Relaxed structures: LaRhIn5

In LaRhIn5, one In atom in 20 (12-fold site) was replaced by Cd, Hg or Pb. All runs used one cell of 28 atoms, in which the atoms and the lattice relaxed.

LaRhIn5 (P4/mmm), relaxed in r2SCAN (VASP):
{"group": "P4/mmm", "cell": {"a": 4.71, "c": 7.639}, "sites": [["In", "1c", 0.5, 0.5, 0], ["In", "4i", 0, 0.5, 0.3081], ["La", "1a", 0, 0, 0], ["Rh", "1b", 0, 0, 0.5]]}

Cd substituting for In (12-fold site) in LaRhIn5 (P4/mmm), 1 in 20, relaxed in r2SCAN (VASP):
{"group": "I4/mmm", "cell": {"a": 9.418, "c": 15.236}, "sites": [["Cd", "2b", 0, 0, 0.5], ["In", "2a", 0, 0, 0], ["In", "4c", 0, 0.5, 0], ["In", "16n", 0, 0.247, 0.3471], ["In", "16n", 0, 0.2513, 0.1548], ["La", "8h", 0.2482, 0.2482, 0], ["Rh", "8f", 0.25, 0.25, 0.25]]}

Cd substituting for In (12-fold site) in LaRhIn5 (P4/mmm), 1 in 20, relaxed in PBEsol (Quantum ESPRESSO):
{"group": "I4/mmm", "cell": {"a": 9.317, "c": 15.047}, "sites": [["Cd", "2b", 0, 0, 0.5], ["In", "2a", 0, 0, 0], ["In", "4c", 0, 0.5, 0], ["In", "16n", 0, 0.2472, 0.3478], ["In", "16n", 0, 0.2511, 0.154], ["La", "8h", 0.2485, 0.2485, 0], ["Rh", "8f", 0.25, 0.25, 0.25]]}

Hg substituting for In (12-fold site) in LaRhIn5 (P4/mmm), 1 in 20, relaxed in r2SCAN (VASP):
{"group": "I4/mmm", "cell": {"a": 9.416, "c": 15.257}, "sites": [["Hg", "2b", 0, 0, 0.5], ["In", "2a", 0, 0, 0], ["In", "4c", 0, 0.5, 0], ["In", "16n", 0, 0.2489, 0.3461], ["In", "16n", 0, 0.2505, 0.1539], ["La", "8h", 0.2496, 0.2496, 0], ["Rh", "8f", 0.25, 0.25, 0.25]]}

Hg substituting for In (12-fold site) in LaRhIn5 (P4/mmm), 1 in 20, relaxed in PBEsol (Quantum ESPRESSO):
{"group": "I4/mmm", "cell": {"a": 9.317, "c": 15.058}, "sites": [["Hg", "2b", 0, 0, 0.5], ["In", "2a", 0, 0, 0], ["In", "4c", 0, 0.5, 0], ["In", "16n", 0, 0.2487, 0.347], ["In", "16n", 0, 0.2506, 0.1532], ["La", "8h", 0.2496, 0.2496, 0], ["Rh", "8f", 0.25, 0.25, 0.25]]}

Pb substituting for In (12-fold site) in LaRhIn5 (P4/mmm), 1 in 20, relaxed in r2SCAN (VASP):
{"group": "I4/mmm", "cell": {"a": 9.442, "c": 15.329}, "sites": [["In", "2a", 0, 0, 0], ["In", "4c", 0, 0.5, 0], ["In", "16n", 0, 0.2482, 0.1529], ["In", "16n", 0, 0.2546, 0.344], ["La", "8h", 0.2492, 0.2492, 0.5], ["Pb", "2b", 0, 0, 0.5], ["Rh", "8f", 0.25, 0.25, 0.25]]}

Pb substituting for In (12-fold site) in LaRhIn5 (P4/mmm), 1 in 20, relaxed in PBEsol (Quantum ESPRESSO):
{"group": "I4/mmm", "cell": {"a": 9.34, "c": 15.14}, "sites": [["In", "2b", 0, 0, 0.5], ["In", "4c", 0, 0.5, 0], ["In", "16n", 0, 0.2484, 0.3478], ["In", "16n", 0, 0.2543, 0.1552], ["La", "8h", 0.2492, 0.2492, 0], ["Pb", "2a", 0, 0, 0], ["Rh", "8f", 0.25, 0.25, 0.25]]}
